Relaxed structures: RbSnSb

In RbSnSb, every Rb atom was replaced by Na, K or Cs. Each began in the structure of RbSnSb, and the atoms and the lattice relaxed within its symmetry.

RbSnSb (R3m), relaxed in LDA (GPAW):
{"group": "R3m", "cell": {"a": 4.324, "c": 20.147}, "sites": [["Rb", "3a", 0, 0, 0.0004], ["Sb", "3a", 0, 0, 0.2035], ["Sn", "3a", 0, 0, 0.7999]]}

RbSnSb (R3m), relaxed in mBEEF (VASP):
{"group": "R3m", "cell": {"a": 4.443, "c": 20.982}, "sites": [["Rb", "3a", 0, 0, 0.9999], ["Sb", "3a", 0, 0, 0.7984], ["Sn", "3a", 0, 0, 0.198]]}

RbSnSb (R3m), relaxed in vdW-DF2 (SIESTA):
{"group": "R3m", "cell": {"a": 4.646, "c": 20.925}, "sites": [["Rb", "3a", 0, 0, 0.0004], ["Sb", "3a", 0, 0, 0.7958], ["Sn", "3a", 0, 0, 0.2001]]}

NaSnSb (R3m), relaxed in PBEsol (Quantum ESPRESSO):
{"group": "R3m", "cell": {"a": 4.287, "c": 17.717}, "sites": [["Na", "3a", 0, 0, 0.0005], ["Sb", "3a", 0, 0, 0.7894], ["Sn", "3a", 0, 0, 0.2063]]}

NaSnSb (R3m), relaxed in LDA (GPAW):
{"group": "R3m", "cell": {"a": 4.237, "c": 17.307}, "sites": [["Na", "3a", 0, 0, 0.0003], ["Sb", "3a", 0, 0, 0.7889], ["Sn", "3a", 0, 0, 0.207]]}

NaSnSb (R3m), relaxed in mBEEF (VASP):
{"group": "R3m", "cell": {"a": 4.306, "c": 17.716}, "sites": [["Na", "3a", 0, 0, 0.999], ["Sb", "3a", 0, 0, 0.2101], ["Sn", "3a", 0, 0, 0.7946]]}

NaSnSb (R3m), relaxed in vdW-DF2 (SIESTA) (doubtful: it relaxed to a cell whose proportions differ from the given one's by over 8%):
{"group": "R3m", "cell": {"a": 4.585, "c": 17.548}, "sites": [["Na", "3a", 0, 0, 0.9988], ["Sb", "3a", 0, 0, 0.2129], ["Sn", "3a", 0, 0, 0.792]]}

KSnSb (R3m), relaxed in PBEsol (Quantum ESPRESSO):
{"group": "R3m", "cell": {"a": 4.349, "c": 19.736}, "sites": [["K", "3a", 0, 0, 0], ["Sb", "3a", 0, 0, 0.2051], ["Sn", "3a", 0, 0, 0.7987]]}

KSnSb (R3m), relaxed in LDA (GPAW):
{"group": "R3m", "cell": {"a": 4.288, "c": 19.282}, "sites": [["K", "3a", 0, 0, 0.9998], ["Sb", "3a", 0, 0, 0.7944], ["Sn", "3a", 0, 0, 0.2021]]}

KSnSb (R3m), relaxed in mBEEF (VASP):
{"group": "R3m", "cell": {"a": 4.396, "c": 20.083}, "sites": [["K", "3a", 0, 0, 0.9999], ["Sb", "3a", 0, 0, 0.7964], ["Sn", "3a", 0, 0, 0.2]]}

KSnSb (R3m), relaxed in vdW-DF2 (SIESTA):
{"group": "R3m", "cell": {"a": 4.612, "c": 19.895}, "sites": [["K", "3a", 0, 0, 0.9995], ["Sb", "3a", 0, 0, 0.2066], ["Sn", "3a", 0, 0, 0.7976]]}

CsSnSb (R3m), relaxed in PBEsol (Quantum ESPRESSO):
{"group": "R3m", "cell": {"a": 4.429, "c": 21.353}, "sites": [["Cs", "3a", 0, 0, 0.0003], ["Sb", "3a", 0, 0, 0.2013], ["Sn", "3a", 0, 0, 0.8021]]}

CsSnSb (R3m), relaxed in LDA (GPAW):
{"group": "R3m", "cell": {"a": 4.366, "c": 21.071}, "sites": [["Cs", "3a", 0, 0, 0.0005], ["Sb", "3a", 0, 0, 0.2014], ["Sn", "3a", 0, 0, 0.8018]]}

CsSnSb (R3m), relaxed in mBEEF (VASP):
{"group": "R3m", "cell": {"a": 4.496, "c": 22.0}, "sites": [["Cs", "3a", 0, 0, 0.0003], ["Sb", "3a", 0, 0, 0.1995], ["Sn", "3a", 0, 0, 0.8039]]}

CsSnSb (R3m), relaxed in vdW-DF2 (SIESTA):
{"group": "R3m", "cell": {"a": 4.701, "c": 21.921}, "sites": [["Cs", "3a", 0, 0, 0.0003], ["Sb", "3a", 0, 0, 0.798], ["Sn", "3a", 0, 0, 0.198]]}

CsSnSb (R3m), held on the lattice of RbSnSb, relaxed in r2SCAN (VASP):
{"group": "R3m", "cell": {"a": 4.431, "c": 20.832}, "sites": [["Cs", "3a", 0, 0, 0.0009], ["Sb", "3a", 0, 0, 0.2014], ["Sn", "3a", 0, 0, 0.8014]]}

CsSnSb (R3m), held on the lattice of RbSnSb, relaxed in PBEsol (Quantum ESPRESSO):
{"group": "R3m", "cell": {"a": 4.387, "c": 20.54}, "sites": [["Cs", "3a", 0, 0, 0.9992], ["Sb", "3a", 0, 0, 0.7978], ["Sn", "3a", 0, 0, 0.1993]]}

CsSnSb (R3m), held on the lattice of RbSnSb, relaxed in LDA (GPAW):
{"group": "R3m", "cell": {"a": 4.324, "c": 20.15}, "sites": [["Cs", "3a", 0, 0, 0.001], ["Sb", "3a", 0, 0, 0.2024], ["Sn", "3a", 0, 0, 0.8002]]}

CsSnSb (R3m), held on the lattice of RbSnSb, relaxed in mBEEF (VASP):
{"group": "R3m", "cell": {"a": 4.443, "c": 20.981}, "sites": [["Cs", "3a", 0, 0, 0.001], ["Sb", "3a", 0, 0, 0.2005], ["Sn", "3a", 0, 0, 0.8022]]}

CsSnSb (R3m), held on the lattice of RbSnSb, relaxed in vdW-DF2 (SIESTA):
{"group": "R3m", "cell": {"a": 4.646, "c": 20.922}, "sites": [["Cs", "3a", 0, 0, 0.9994], ["Sb", "3a", 0, 0, 0.7972], ["Sn", "3a", 0, 0, 0.1998]]}
